Relaxed structures: Rh2NiCuAl4

Hydrostatic pressure was applied to Rh2NiCuAl4. The atoms and the lattice relaxed at each pressure.

Rh2NiCuAl4 (Amm2), at 5 GPa, relaxed in r2SCAN:
{"group": "Amm2", "cell": {"a": 4.172, "b": 5.692, "c": 8.431}, "sites": [["Al", "4d", 0, 0.2387, 0.7562], ["Al", "4e", 0.5, 0.2441, 0.9937], ["Cu", "2a", 0, 0, 0.0171], ["Ni", "2b", 0.5, 0, 0.7347], ["Rh", "2a", 0, 0, 0.5], ["Rh", "2b", 0.5, 0, 0.2485]]}

Rh2NiCuAl4 (Amm2), at 5 GPa, relaxed in PBEsol:
{"group": "Amm2", "cell": {"a": 4.165, "b": 5.683, "c": 8.42}, "sites": [["Al", "4d", 0, 0.2382, 0.7565], ["Al", "4e", 0.5, 0.2438, 0.9934], ["Cu", "2a", 0, 0, 0.0185], ["Ni", "2b", 0.5, 0, 0.7335], ["Rh", "2a", 0, 0, 0.4997], ["Rh", "2b", 0.5, 0, 0.2484]]}

Rh2NiCuAl4 (Amm2), at 5 GPa, relaxed in HSE06:
{"group": "Amm2", "cell": {"a": 4.178, "b": 5.673, "c": 8.442}, "sites": [["Al", "4d", 0, 0.2391, 0.7553], ["Al", "4e", 0.5, 0.2459, 0.9948], ["Cu", "2a", 0, 0, 0.0182], ["Ni", "2b", 0.5, 0, 0.7335], ["Rh", "2a", 0, 0, 0.4986], ["Rh", "2b", 0.5, 0, 0.2495]]}

Rh2NiCuAl4 (Amm2), at 10 GPa, relaxed in r2SCAN:
{"group": "Amm2", "cell": {"a": 4.139, "b": 5.65, "c": 8.364}, "sites": [["Al", "4d", 0, 0.2383, 0.7563], ["Al", "4e", 0.5, 0.2435, 0.9935], ["Cu", "2a", 0, 0, 0.017], ["Ni", "2b", 0.5, 0, 0.7348], ["Rh", "2a", 0, 0, 0.5001], ["Rh", "2b", 0.5, 0, 0.2484]]}

Rh2NiCuAl4 (Amm2), at 10 GPa, relaxed in PBEsol:
{"group": "Amm2", "cell": {"a": 4.132, "b": 5.641, "c": 8.353}, "sites": [["Al", "4d", 0, 0.2378, 0.7566], ["Al", "4e", 0.5, 0.2432, 0.9933], ["Cu", "2a", 0, 0, 0.0184], ["Ni", "2b", 0.5, 0, 0.7337], ["Rh", "2a", 0, 0, 0.4998], ["Rh", "2b", 0.5, 0, 0.2484]]}

Rh2NiCuAl4 (Amm2), at 10 GPa, relaxed in HSE06:
{"group": "Amm2", "cell": {"a": 4.145, "b": 5.629, "c": 8.374}, "sites": [["Al", "4d", 0, 0.2387, 0.7555], ["Al", "4e", 0.5, 0.2451, 0.9945], ["Cu", "2a", 0, 0, 0.0183], ["Ni", "2b", 0.5, 0, 0.7335], ["Rh", "2a", 0, 0, 0.4987], ["Rh", "2b", 0.5, 0, 0.2494]]}

Rh2NiCuAl4 (Amm2), at 20 GPa, relaxed in r2SCAN:
{"group": "Amm2", "cell": {"a": 4.082, "b": 5.576, "c": 8.249}, "sites": [["Al", "4d", 0, 0.2378, 0.7564], ["Al", "4e", 0.5, 0.2426, 0.9934], ["Cu", "2a", 0, 0, 0.0169], ["Ni", "2b", 0.5, 0, 0.735], ["Rh", "2a", 0, 0, 0.5002], ["Rh", "2b", 0.5, 0, 0.2483]]}

Rh2NiCuAl4 (Amm2), at 20 GPa, relaxed in PBEsol:
{"group": "Amm2", "cell": {"a": 4.074, "b": 5.566, "c": 8.237}, "sites": [["Al", "4d", 0, 0.2373, 0.7568], ["Al", "4e", 0.5, 0.2422, 0.993], ["Cu", "2a", 0, 0, 0.0182], ["Ni", "2b", 0.5, 0, 0.7339], ["Rh", "2a", 0, 0, 0.5], ["Rh", "2b", 0.5, 0, 0.2483]]}

Rh2NiCuAl4 (Amm2), at 20 GPa, relaxed in HSE06:
{"group": "Amm2", "cell": {"a": 4.086, "b": 5.557, "c": 8.255}, "sites": [["Al", "4d", 0, 0.2379, 0.7558], ["Al", "4e", 0.5, 0.2438, 0.9941], ["Cu", "2a", 0, 0, 0.0183], ["Ni", "2b", 0.5, 0, 0.7336], ["Rh", "2a", 0, 0, 0.4989], ["Rh", "2b", 0.5, 0, 0.2492]]}
